Monoclinic Cd2Hg2MgZn5Se10 from first principles

Cd2Hg2MgZn5Se10 was modelled from CdHgZn3Te5 (R3m; itself made from ZnTe by substitution) by replacing Te by Se, then replacing 16.7% of the Zn by Mg in an ordered pattern.

The geometry is from PBEsol (VASP, 450 eV cutoff) under symmetry constraints. Single-point runs followed with the hybrid HSE06 (VASP).

Computing times, on virtual CPUs of a shared Intel Xeon server
Method | k-points | One run
PBEsol (VASP) | 5×3×1 | 7.3 min on 1 CPU
HSE06 (VASP) | 3×2×1 | 4.4 min on 12 CPUs
r2SCAN50 (VASP) | 3×2×1 | 3.9 min on 12 CPUs
One run is the wall time to compute the 20-atom cell from scratch, at fixed geometry with those k-points, plus any analysis of its bands, orbitals and charges, which differs between methods.

Spin-orbit coupling is left out of the properties listed below, though the crystal holds Hg. Optical values are for the mean permittivity over polarisations, from direct transitions, broadened by 0.1 eV or more, and lack excitons, local fields and phonons. They have a k-mesh of their own (8×4×2), which can leave them a few per cent off. For HSE06 they come from the transitions of PBEsol, all moved by the difference between the direct gaps, which can jump by a few tenths of an eV where that gap changes its k-point or its bands. The onset of absorption is not the band gap. In tests on known crystals, it was typically 23% too low in PBEsol and 8% too low in r2SCAN, but 9% too high with the hybrid HSE06.

Method | Band gap (eV) | Formation energy (eV/atom) | Volume per atom (Å³) | Onset of strong absorption (10 per μm), in eV
PBEsol | 0.19 | −0.576 | 25.17 | 2.25
HSE06 | 1.24 | n/a | n/a | 2.75

The PBEsol gap is so narrow that the bands may be crossed or inverted. r2SCAN50 typically makes a semiconductor's gap 2.2 eV too wide. The hybrid r2SCAN50 in the program VASP disagrees on the band gap, giving 3.58 eV.

At 0 K, the machine-learned potential PET-OMAD-S finds no imaginary vibration in a supercell of 40 atoms. Its PBEsol energy of mixing from CdHgZn3Se5 and CdHgMg3Se5 in the R3m structure is +4 meV/atom.

The crystal is monoclinic (Pm). Its primitive cell in POSCAR format:
Cd2Hg2MgZn5Se10
1.0
4.1356 0 0
0 -7.1581 0.0005
0 2.3873 -17.0064
Mg Zn Cd Se Hg
1 5 2 10 2
Direct
0 0.3001 0.8993
0.5 0.8002 0.9004
0 0.9 0.7101
0.5 0.4066 0.7076
0 0.6968 0.0891
0.5 0.1951 0.0916
0 0.0976 0.2951
0.5 0.5984 0.2918
0 0.9408 0.8539
0.5 0.4613 0.8511
0.5 0.0562 0.6685
0 0.5551 0.6634
0 0.1468 0.4487
0.5 0.6518 0.4458
0 0.746 0.2321
0.5 0.2431 0.2346
0.5 0.8481 0.0444
0 0.3485 0.0497
0.5 0.0041 0.5143
0 0.5037 0.5085